Relaxed structures: YAuO2

In YAuO2, a fraction x of the O atoms was replaced by S. Every composition used one cell of 8 atoms with 4 of these sites, and the atoms and the lattice relaxed.

Y2Au2SO3 (Pm), unstable to distortion according to a learned potential, relaxed in r2SCAN:
{"group": "Pm", "cell": {"a": 6.319, "b": 3.721, "c": 6.957, "beta": 116.87}, "sites": [["Au", "1a", 0.0308, 0, 0.5192], ["Au", "1b", 0.4355, 0.5, 0.4589], ["O", "1a", 0.2708, 0, 0.851], ["O", "1a", 0.7723, 0, 0.1937], ["O", "1b", 0.2252, 0.5, 0.1392], ["S", "1b", 0.7416, 0.5, 0.7798], ["Y", "1a", 0.0259, 0, 0.0438], ["Y", "1b", 0.4979, 0.5, 0.0145]]}

YAuSO (Cm), relaxed in PBEsol (doubtful):
{"group": "Cm", "cell": {"a": 6.47, "b": 3.735, "c": 6.976, "beta": 108.06}, "sites": [["Au", "2a", 0.0097, 0.5, 0.5285], ["O", "2a", 0.1118, 0.5, 0.8363], ["S", "2a", 0.3971, 0, 0.1909], ["Y", "2a", 0.4813, 0.5, 0.9444]]}

YAuSO (Cm), relaxed in r2SCAN:
{"group": "Cm", "cell": {"a": 6.529, "b": 3.769, "c": 7.029, "beta": 108.02}, "sites": [["Au", "2a", 0.4907, 0, 0.4721], ["O", "2a", 0.3881, 0, 0.1644], ["S", "2a", 0.1031, 0.5, 0.8091], ["Y", "2a", 0.0181, 0, 0.0544]]}

Y2Au2S3O (Pm), relaxed in r2SCAN (doubtful: it relaxed to a cell whose proportions differ from the given one's by over 8%):
{"group": "Pm", "cell": {"a": 6.316, "b": 3.853, "c": 7.394, "beta": 91.79}, "sites": [["Au", "1a", 0.4617, 0, 0.4782], ["Au", "1b", 0.5074, 0.5, 0.9909], ["O", "1a", 0.163, 0, 0.3428], ["S", "1a", 0.7764, 0, 0.6406], ["S", "1b", 0.1969, 0.5, 0.8305], ["S", "1b", 0.8024, 0.5, 0.1742], ["Y", "1a", 0.0603, 0, 0.0554], ["Y", "1b", 0.0318, 0.5, 0.4875]]}

YAuS2 (C2/m), relaxed in PBEsol (doubtful):
{"group": "C2/m", "cell": {"a": 7.029, "b": 4.059, "c": 7.655, "beta": 107.89}, "sites": [["Au", "2d", 0, 0.5, 0.5], ["S", "4i", 0.1034, 0.5, 0.8111], ["Y", "2a", 0, 0, 0]]}

YAuS2 (C2/m), relaxed in r2SCAN:
{"group": "C2/m", "cell": {"a": 7.098, "b": 4.097, "c": 7.718, "beta": 107.79}, "sites": [["Au", "2d", 0, 0.5, 0.5], ["S", "4i", 0.1039, 0.5, 0.8109], ["Y", "2a", 0, 0, 0]]}
